Relaxed structures: TiNI

One point defect at a time was put into TiNI: N vacancy; I-on-Ti antisite. The perfect cell has 24 atoms. Its lattice was held, and the atoms relaxed.

A neutral N vacancy in TiNI (Pmmn), 24-atom cell, spin-polarized, relaxed in PBE+D3(BJ) (VASP):
23
Lattice="0 -7.8895 0 7.0021 -3.9448 0 0 3.9448 8.8745" pbc="T T T"
N 5.312 -9.807 0.284
N 5.312 -5.964 0.307
N 1.684 -5.876 0.307
N 1.683 -2.033 0.284
Ti 1.74 -7.878 0.683
Ti 5.255 -3.964 0.683
Ti 5.141 -7.894 0.765
Ti 1.854 -3.948 0.764
I 3.476 -7.921 2.915
I 7 -7.875 2.85
I 3.521 -3.968 2.914
I 6.999 -3.93 2.873
I 5.229 -6.234 5.964
I 1.764 -5.607 5.964
I 5.252 -2.339 6.016
I 1.741 -1.611 6.017
Ti 6.986 -6.014 8.141
Ti 0.009 2.064 8.141
Ti 3.497 -5.921 8.176
Ti 3.498 -1.976 8.207
N 6.999 -7.892 8.46
N 3.461 -3.95 8.588
N 3.534 -0.001 8.588

A neutral I-on-Ti antisite in TiNI (Pmmn), 24-atom cell, spin-polarized, relaxed in PBE+D3(BJ) (VASP):
24
Lattice="0 -7.8895 0 7.0021 -3.9448 0 0 3.9448 8.8745" pbc="T T T"
N 5.282 -5.917 0.306
N 1.692 -1.963 0.306
N 5.235 -9.856 0.396
N 1.739 -5.913 0.396
Ti 5.195 -7.928 0.767
Ti 1.779 -7.841 0.767
Ti 1.779 -3.989 0.761
Ti 5.194 -3.891 0.761
I 3.487 -7.885 2.935
I 6.99 -7.871 2.932
I 6.985 -3.953 2.932
I 3.487 -3.94 2.944
I 1.924 -6.131 5.77
I 5.049 -1.749 5.77
I 5.276 -5.699 6.051
I 1.697 -2.181 6.051
I 6.988 -1.967 7.979
Ti 3.495 -5.911 8.195
Ti 6.988 -5.912 8.237
Ti 3.478 -1.969 8.195
N 6.982 -7.863 8.606
N 6.993 -3.961 8.606
N 3.487 -3.94 8.6
N 3.487 0.005 8.588
